Relaxed structures: Hf2PtS4Se2

One point defect at a time was put into Hf2PtS4Se2: Se-on-S antisite (site 1 of 4); S vacancy (site 4 of 4); Pt-on-Hf antisite (next to 6 S). The perfect cell has 36 atoms. Its lattice was held, and the atoms relaxed.

Hf2PtS4Se2 (P3m1), relaxed in rVV10:
{"group": "P3m1", "cell": {"a": 3.697, "c": 17.274}, "sites": [["Hf", "1a", 0, 0, 0.3203], ["Hf", "1a", 0, 0, 0.6724], ["Pt", "1a", 0, 0, 0.0049], ["S", "1b", "1/3", "2/3", 0.076], ["S", "1b", "1/3", "2/3", 0.7563], ["S", "1c", "2/3", "1/3", 0.2386], ["S", "1c", "2/3", "1/3", 0.5892], ["Se", "1b", "1/3", "2/3", 0.4162], ["Se", "1c", "2/3", "1/3", 0.9262]]}

A neutral Se-on-S antisite (site 1 of 4) in Hf2PtS4Se2 (P3m1), 36-atom cell, relaxed in r2SCAN+D3(BJ):
{"group": "P3m1", "cell": {"a": 7.288, "c": 17.336}, "sites": [["Hf", "1c", "2/3", "1/3", 0.3216], ["Hf", "1c", "2/3", "1/3", 0.6728], ["Hf", "3d", 0.1667, 0.3333, 0.6728], ["Hf", "3d", 0.1679, 0.3357, 0.3224], ["Pt", "1c", "2/3", "1/3", 0.0033], ["Pt", "3d", 0.1667, 0.3335, 0.0041], ["S", "1a", 0, 0, 0.5906], ["S", "1b", "1/3", "2/3", 0.0734], ["S", "1b", "1/3", "2/3", 0.7555], ["S", "3d", 0, 0.5, 0.2411], ["S", "3d", 0.3333, 0.1667, 0.7556], ["S", "3d", 0.3348, 0.1674, 0.0729], ["S", "3d", 0.5, 0.0001, 0.5906], ["Se", "1a", 0, 0, 0.2307], ["Se", "1a", 0, 0, 0.928], ["Se", "1b", "1/3", "2/3", 0.4163], ["Se", "3d", 0.001, 0.5005, 0.9277], ["Se", "3d", 0.3327, 0.1664, 0.4154]]}

A neutral Se-on-S antisite (site 1 of 4) in Hf2PtS4Se2 (P3m1), 36-atom cell, relaxed in rVV10:
{"group": "P3m1", "cell": {"a": 7.394, "c": 17.274}, "sites": [["Hf", "1c", "2/3", "1/3", 0.3212], ["Hf", "1c", "2/3", "1/3", 0.6728], ["Hf", "3d", 0.1667, 0.3333, 0.6728], ["Hf", "3d", 0.168, 0.3359, 0.3222], ["Pt", "1c", "2/3", "1/3", 0.0033], ["Pt", "3d", 0.1667, 0.3335, 0.0042], ["S", "1a", 0, 0, 0.5897], ["S", "1b", "1/3", "2/3", 0.0754], ["S", "1b", "1/3", "2/3", 0.7566], ["S", "3d", 0, 0.5, 0.24], ["S", "3d", 0.3333, 0.1667, 0.7567], ["S", "3d", 0.335, 0.1675, 0.0749], ["S", "3d", 0.5, 0.0001, 0.5897], ["Se", "1a", 0, 0, 0.2288], ["Se", "1a", 0, 0, 0.9255], ["Se", "1b", "1/3", "2/3", 0.4182], ["Se", "3d", 0.001, 0.5005, 0.9252], ["Se", "3d", 0.3327, 0.1663, 0.4172]]}

A neutral S vacancy (site 4 of 4) in Hf2PtS4Se2 (P3m1), 36-atom cell, spin-polarized, relaxed in r2SCAN+D3(BJ):
{"group": "P3m1", "cell": {"a": 7.288, "c": 17.336}, "sites": [["Hf", "1b", "1/3", "2/3", 0.3206], ["Hf", "1b", "1/3", "2/3", 0.6759], ["Hf", "3d", 0.3333, 0.1666, 0.3207], ["Hf", "3d", 0.3431, 0.1716, 0.6707], ["Pt", "1b", "1/3", "2/3", 0.0028], ["Pt", "3d", 0.3332, 0.1666, 0.0043], ["S", "1a", 0, 0, 0.0735], ["S", "1c", "2/3", "1/3", 0.2397], ["S", "1c", "2/3", "1/3", 0.5877], ["S", "3d", 0.0015, 0.5008, 0.0729], ["S", "3d", 0.166, 0.332, 0.593], ["S", "3d", 0.1667, 0.3333, 0.2398], ["S", "3d", 0.5018, 0.0036, 0.757], ["Se", "1a", 0, 0, 0.4145], ["Se", "1c", "2/3", "1/3", 0.9282], ["Se", "3d", 0.0002, 0.5001, 0.4145], ["Se", "3d", 0.1653, 0.3306, 0.9274]]}

A neutral S vacancy (site 4 of 4) in Hf2PtS4Se2 (P3m1), 36-atom cell, spin-polarized, relaxed in rVV10 (doubtful):
{"group": "P3m1", "cell": {"a": 7.394, "c": 17.274}, "sites": [["Hf", "1b", "1/3", "2/3", 0.3203], ["Hf", "1b", "1/3", "2/3", 0.6756], ["Hf", "3d", 0.3333, 0.1666, 0.3206], ["Hf", "3d", 0.3426, 0.1713, 0.6709], ["Pt", "1b", "1/3", "2/3", 0.0028], ["Pt", "3d", 0.3332, 0.1666, 0.0042], ["S", "1a", 0, 0, 0.0755], ["S", "1c", "2/3", "1/3", 0.2388], ["S", "1c", "2/3", "1/3", 0.5866], ["S", "3d", 0.0014, 0.5007, 0.0748], ["S", "3d", 0.1654, 0.3308, 0.5923], ["S", "3d", 0.1666, 0.3333, 0.2388], ["S", "3d", 0.5017, 0.0034, 0.7578], ["Se", "1a", 0, 0, 0.4164], ["Se", "1c", "2/3", "1/3", 0.9257], ["Se", "3d", 0.0004, 0.5002, 0.4165], ["Se", "3d", 0.1652, 0.3303, 0.9247]]}

A neutral Pt-on-Hf antisite (next to 6 S) in Hf2PtS4Se2 (P3m1), 36-atom cell, relaxed in r2SCAN+D3(BJ):
{"group": "P3m1", "cell": {"a": 7.288, "c": 17.336}, "sites": [["Hf", "1a", 0, 0, 0.3211], ["Hf", "3d", 0.0004, 0.5002, 0.3216], ["Hf", "3d", 0.5001, 0.0002, 0.6726], ["Pt", "1a", 0, 0, 0.0035], ["Pt", "1a", 0, 0, 0.6737], ["Pt", "3d", 0.5001, 0.0002, 0.0034], ["S", "1b", "1/3", "2/3", 0.2406], ["S", "1b", "1/3", "2/3", 0.5909], ["S", "1c", "2/3", "1/3", 0.0725], ["S", "1c", "2/3", "1/3", 0.7551], ["S", "3d", 0.1597, 0.3195, 0.7535], ["S", "3d", 0.1666, 0.3332, 0.0727], ["S", "3d", 0.318, 0.159, 0.5931], ["S", "3d", 0.3342, 0.1671, 0.2405], ["Se", "1b", "1/3", "2/3", 0.9268], ["Se", "1c", "2/3", "1/3", 0.4163], ["Se", "3d", 0.1665, 0.3329, 0.415], ["Se", "3d", 0.3334, 0.1667, 0.9273]]}

A neutral Pt-on-Hf antisite (next to 6 S) in Hf2PtS4Se2 (P3m1), 36-atom cell, relaxed in rVV10:
{"group": "P3m1", "cell": {"a": 7.394, "c": 17.274}, "sites": [["Hf", "1a", 0, 0, 0.3208], ["Hf", "3d", 0.0006, 0.5003, 0.3216], ["Hf", "3d", 0.5002, 0.0004, 0.6727], ["Pt", "1a", 0, 0, 0.0032], ["Pt", "1a", 0, 0, 0.6742], ["Pt", "3d", 0.5002, 0.0003, 0.003], ["S", "1b", "1/3", "2/3", 0.2397], ["S", "1b", "1/3", "2/3", 0.5899], ["S", "1c", "2/3", "1/3", 0.074], ["S", "1c", "2/3", "1/3", 0.7565], ["S", "3d", 0.1612, 0.3224, 0.7555], ["S", "3d", 0.1666, 0.3333, 0.0744], ["S", "3d", 0.3207, 0.1603, 0.5918], ["S", "3d", 0.3346, 0.1673, 0.2395], ["Se", "1b", "1/3", "2/3", 0.9238], ["Se", "1c", "2/3", "1/3", 0.4187], ["Se", "3d", 0.1663, 0.3327, 0.4169], ["Se", "3d", 0.3332, 0.1666, 0.9244]]}
